Relaxed structures: AlInGaPSb2

Films of AlInGaPSb2 with (110) faces were cut to different thicknesses. Each has the bulk's composition, and bare surfaces. Indices refer to the conventional cell of the ordered crystal (C2221). The in-plane lattice was held at the bulk's, and all atoms relaxed.

AlInGaPSb2 (C2221), relaxed in PBEsol:
{"group": "C222_1", "cell": {"a": 6.041, "b": 18.056, "c": 6.034}, "sites": [["Al", "4b", 0, 0.4296, 0.75], ["Ga", "4b", 0, 0.2528, 0.25], ["In", "4b", 0, 0.0767, 0.75], ["P", "4a", 0.2307, 0.5, 0.5], ["Sb", "8c", 0.2395, 0.3348, 0.9813]]}

The (110) surface of AlInGaPSb2 (C2221), 5.7 Å film, relaxed in PBEsol:
12
Lattice="6.0336 0 0 0 9.5206 0 0 0 17.8522" pbc="T T F"
In 4.827 4.628 6.591
Sb 2.31 0.604 6.848
P 4.138 2.167 7.705
Sb 2.091 5.674 7.947
Ga 3.078 8.082 8.298
Al 0.148 1.158 8.493
Al 3.165 3.569 9.36
Ga 0.061 6.166 9.554
Sb 5.108 8.574 9.905
P 1.122 2.56 10.147
Sb 5.327 4.124 11.005
In 1.81 0.099 11.262

The (110) surface of AlInGaPSb2 (C2221), 11.5 Å film, relaxed in PBEsol:
24
Lattice="6.0336 0 0 0 9.5206 0 0 0 23.5805" pbc="T T F"
Sb 2.336 0.898 6.789
In 4.65 5.033 6.847
P 4.226 2.385 7.817
Ga 2.789 8.062 7.974
Sb 1.606 5.636 8.156
Al 0.212 1.212 8.548
Sb 4.996 8.484 9.3
Al 2.975 3.584 9.458
Ga 0.256 6.412 10.317
P 1.475 1.999 10.413
In 3.115 0.117 11.119
Sb 4.549 4.705 11.301
Sb 1.532 7.625 12.279
In 0.098 2.694 12.462
P 4.492 0.811 13.167
Ga 3.273 5.919 13.263
Al 5.991 8.747 14.123
Sb 1.979 3.847 14.28
Al 3.229 1.599 15.033
Sb 4.623 6.695 15.425
Ga 5.806 4.268 15.607
P 1.209 0.425 15.764
In 1.633 7.298 16.734
Sb 5.353 1.912 16.792

The (110) surface of AlInGaPSb2 (C2221), 17.2 Å film, relaxed in PBEsol:
36
Lattice="6.0336 0 0 0 9.5206 0 0 0 29.3088" pbc="T T F"
Sb 2.316 0.865 6.759
In 4.591 5.029 6.851
P 4.21 2.358 7.78
Ga 2.754 8.047 7.979
Sb 1.535 5.631 8.143
Al 0.211 1.186 8.543
Al 2.915 3.544 9.392
Sb 4.933 8.522 9.361
Ga 0.206 6.446 10.312
P 1.476 1.954 10.427
Sb 4.466 4.708 11.2
In 3.156 0.131 11.278
Sb 1.524 7.608 12.284
In 6.017 2.725 12.365
Ga 3.131 5.752 13.203
P 4.549 0.86 13.37
Sb 1.726 3.776 14.245
Al 0.064 8.743 14.209
Al 3.081 1.671 15.1
Sb 4.743 6.638 15.063
P 1.532 0.033 15.939
Ga 0.114 4.662 16.105
In 3 7.689 16.944
Sb 4.541 2.805 17.025
In 0.139 0.762 18.031
Sb 1.449 5.706 18.109
P 4.493 8.459 18.881
Ga 3.222 3.968 18.997
Sb 1.916 1.891 19.948
Al 5.931 6.87 19.917
Al 3.228 9.228 20.766
Sb 4.552 4.782 21.165
Ga 5.771 2.367 21.33
P 1.193 8.055 21.529
Sb 5.332 0.028 22.55
In 1.574 5.384 22.458
